Relaxed structures: Mn3Co3Ga2

Biaxial strain was applied to Mn3Co3Ga2 in the (0001) plane. Positive strain is tensile. Indices refer to the conventional cell of the ordered crystal (R-3m). On the cubic axes of the simpler crystal in which Mn and Co aren't told apart, (0001) is of the type {111}. The atoms and the rest of the lattice relaxed, so that the only stress is the imposed one.

Mn3Co3Ga2 (R-3m), -1.2% biaxial strain in the (0001) plane, spin-polarized, relaxed in PBE (VASP) (doubtful):
{"group": "R-3m", "cell": {"a": 4.031, "c": 20.474}, "sites": [["Co", "3a", 0, 0, 0], ["Co", "6c", 0, 0, 0.1242], ["Ga", "6c", 0, 0, 0.2454], ["Mn", "3b", 0, 0, 0.5], ["Mn", "6c", 0, 0, 0.3744]]}

Mn3Co3Ga2 (R-3m), +1.2% biaxial strain in the (0001) plane, spin-polarized, relaxed in PBE (VASP) (doubtful):
{"group": "R-3m", "cell": {"a": 4.129, "c": 20.233}, "sites": [["Co", "3a", 0, 0, 0], ["Co", "6c", 0, 0, 0.1239], ["Ga", "6c", 0, 0, 0.2453], ["Mn", "3b", 0, 0, 0.5], ["Mn", "6c", 0, 0, 0.3744]]}

Mn3Co3Ga2 (R-3m), +2.4% biaxial strain in the (0001) plane, other dimensions held, spin-polarized, relaxed in PBE (VASP) (doubtful):
{"group": "R-3m", "cell": {"a": 4.177, "c": 20.343}, "sites": [["Co", "3a", 0, 0, 0], ["Co", "6c", 0, 0, 0.1237], ["Ga", "6c", 0, 0, 0.245], ["Mn", "3b", 0, 0, 0.5], ["Mn", "6c", 0, 0, 0.3742]]}
